Relaxed structures: CrSi2

A uniaxial stress strained CrSi2 along [0001]. Positive strain is tensile. The atoms and the rest of the lattice relaxed, so that the only stress is the imposed one.

CrSi2 (P6422), -1.2% uniaxial strain along [0001], relaxed in PBEsol:
{"group": "P6_422", "cell": {"a": 4.378, "c": 6.239}, "sites": [["Cr", "3c", 0, 0.5, "1/3"], ["Si", "6i", 0.1666, 0.3331, 0]]}

CrSi2 (P6422), +1.2% uniaxial strain along [0001], relaxed in PBEsol:
{"group": "P6_422", "cell": {"a": 4.355, "c": 6.391}, "sites": [["Cr", "3c", 0, 0.5, "1/3"], ["Si", "6i", 0.1663, 0.3327, 0]]}

CrSi2 (P6422), +2.4% uniaxial strain along [0001], relaxed in PBEsol:
{"group": "P6_422", "cell": {"a": 4.344, "c": 6.467}, "sites": [["Cr", "3c", 0, 0.5, "1/3"], ["Si", "6i", 0.1662, 0.3325, 0]]}

CrSi2 (P6422), +2.4% uniaxial strain along [0001], other dimensions held, relaxed in PBEsol:
{"group": "P6_422", "cell": {"a": 4.366, "c": 6.467}, "sites": [["Cr", "3c", 0, 0.5, "1/3"], ["Si", "6i", 0.1663, 0.3325, 0]]}
